Monoclinic LaYSc8Ga2N12 from first principles

This crystal was built from YSc4GaN6 (Cmmm; itself made from ScN by substitution) by replacing 50% of the Y by In in an ordered pattern, then replacing In by La.

How was it computed?
We optimised the atoms and lattice with plane-wave r2SCAN, keeping the symmetry. For comparison we relaxed it with PBEsol and the machine-learned potential PET-OMat-S.

Computing times, on virtual CPUs of a shared Intel Xeon (Granite Rapids) server
Method | k-points | Work | Runs | Total CPU time
r2SCAN | 6×6×5 | 5 cells of 24 atoms, relaxed | 41 | 2.5 h
PBEsol | 6×6×5 | 5 cells of 24 atoms, relaxed | 41 | 70 min
PET-OMat-S | n/a | 5 cells of 24 atoms, relaxed, some with phonons and elastic constants | 262 | 3.1 min
This crystal was computed as one of a series. A total includes any relaxation, mostly from another method's geometry, and further runs for band edges, spin states, other properties or references, whose cells and meshes can differ.

A machine-learned potential finds that this structure, once disturbed, distorts and gains at least 39 meV per atom.

Where are the atoms?
data_LaYSc8Ga2N12
_symmetry_space_group_name_H-M 'C2/m'
_symmetry_Int_Tables_number 12
_cell_length_a 9.236
_cell_length_b 9.219
_cell_length_c 7.213
_cell_angle_alpha 90
_cell_angle_beta 108.63
_cell_angle_gamma 90
loop_
_atom_site_label
_atom_site_fract_x
_atom_site_fract_y
_atom_site_fract_z
N1 0.3323 0.2497 0.3287
N2 0 0.2566 0
N3 0.0903 0 0.3565
N4 0.5861 0 0.3467
N5 0.2572 0 0.002
Sc1 0.3358 0 0.3355
Sc2 0.1683 0 0.665
Sc3 0.0847 0.2519 0.3385
Ga1 0.25 0.25 0
La1 0 0 0
Y1 0 0.5 0

What does the calculation predict?
Method | Band gap (eV) | Formation energy (eV/atom) | Volume per atom (Å³) | Harmonic-mean electron mass (m_e)
r2SCAN | 0.31 | −1.603 | 12.13 | 0.296
PBEsol | 0.00 | −1.504 | 11.90 | n/a
PET-OMat-S | n/a | −1.433 | 12.30 | n/a

In r2SCAN the gap is nearly direct; the valence edge is mainly N p; the conduction edge is mainly Sc d.

What is known of its stability?
At 0 K, PET-OMat-S finds it unstable, with imaginary vibration at the zone centre (down to 233i cm⁻¹).